Relaxed structures: TaW3S8

Sheets with different numbers of (100) layers were taken from layered TaW3S8, stacked as in the bulk. Indices refer to the conventional cell of the ordered crystal (Cm). On the hexagonal axes of the simpler crystal in which Ta and W aren't told apart, (100) is of the type {0001}. Each sheet stands free in vacuum, and its atoms and in-plane lattice relaxed.

TaW3S8 (Cm), relaxed in r2SCAN+rVV10 (VASP):
{"group": "Cm", "cell": {"a": 12.37, "b": 3.216, "c": 11.157, "beta": 98.75}, "sites": [["S", "2a", 0.127, 0, 0.351], ["S", "2a", 0.1273, 0, 0.856], ["S", "2a", 0.1274, 0.5, 0.1021], ["S", "2a", 0.1289, 0.5, 0.6098], ["S", "2a", 0.3729, 0, 0.5665], ["S", "2a", 0.3743, 0.5, 0.8137], ["S", "2a", 0.375, 0, 0.0599], ["S", "2a", 0.3756, 0.5, 0.3083], ["Ta", "2a", 0.0008, 0, 0.5029], ["W", "2a", 0.0007, 0.5, 0.7533], ["W", "2a", 0.001, 0, 0.9991], ["W", "2a", 0.0013, 0.5, 0.246]]}

A sheet of TaW3S8 (Cm), 1 layer, relaxed in PBE+D3(BJ) (GPAW):
12
Lattice="11.1142 0 0 0 3.2074 0 0 0 16.155" pbc="T T F"
S 1.836 0 6.513
S 7.456 0 6.525
S 4.577 1.604 6.502
S 10.217 1.604 6.519
W 0.012 0 8.079
Ta 5.528 0 8.079
W 2.742 1.604 8.079
W 8.38 1.604 8.079
S 1.836 0 9.646
S 7.456 0 9.634
S 10.217 1.604 9.64
S 4.577 1.604 9.657

A sheet of TaW3S8 (Cm), 2 layers, relaxed in PBE+D3(BJ) (GPAW):
24
Lattice="11.1033 0 0 0 3.2026 0 0 0 22.0898" pbc="T T F"
S 1.827 0 6.507
S 7.448 0 6.518
S 4.567 1.601 6.485
S 10.2 1.601 6.518
W 0.006 0 8.081
Ta 5.521 0 8.068
W 2.737 1.601 8.073
W 8.365 1.601 8.082
S 1.835 0 9.634
S 7.434 0 9.628
S 4.573 1.601 9.643
S 10.2 1.601 9.637
S 5.513 0 12.448
S 0.032 0 12.46
S 2.772 1.601 12.456
S 8.374 1.601 12.47
W 3.675 0 14.016
W 9.303 0 14.015
W 0.945 1.601 14.013
Ta 6.457 1.601 14.023
S 0.037 0 15.578
S 5.504 0 15.608
S 2.767 1.601 15.584
S 8.383 1.601 15.578

A sheet of TaW3S8 (Cm), 2 layers, relaxed in r2SCAN+rVV10 (VASP):
24
Lattice="11.1562 0 0 0 3.217 0 0 0 22.0898" pbc="T T F"
S 1.833 0 6.426
S 7.483 0 6.441
S 4.586 1.609 6.408
S 10.25 1.609 6.437
W 0.006 0 7.981
Ta 5.541 0 7.973
W 2.745 1.609 7.976
W 8.409 1.609 7.984
S 1.839 0 9.523
S 7.473 0 9.516
S 4.59 1.609 9.534
S 10.25 1.609 9.525
S 0.037 0 12.571
S 5.537 0 12.557
S 2.783 1.609 12.567
S 8.419 1.609 12.582
W 3.691 0 14.114
W 9.354 0 14.113
W 0.951 1.609 14.112
Ta 6.484 1.609 14.119
S 0.041 0 15.659
S 5.53 0 15.685
S 2.78 1.609 15.664
S 8.426 1.609 15.655
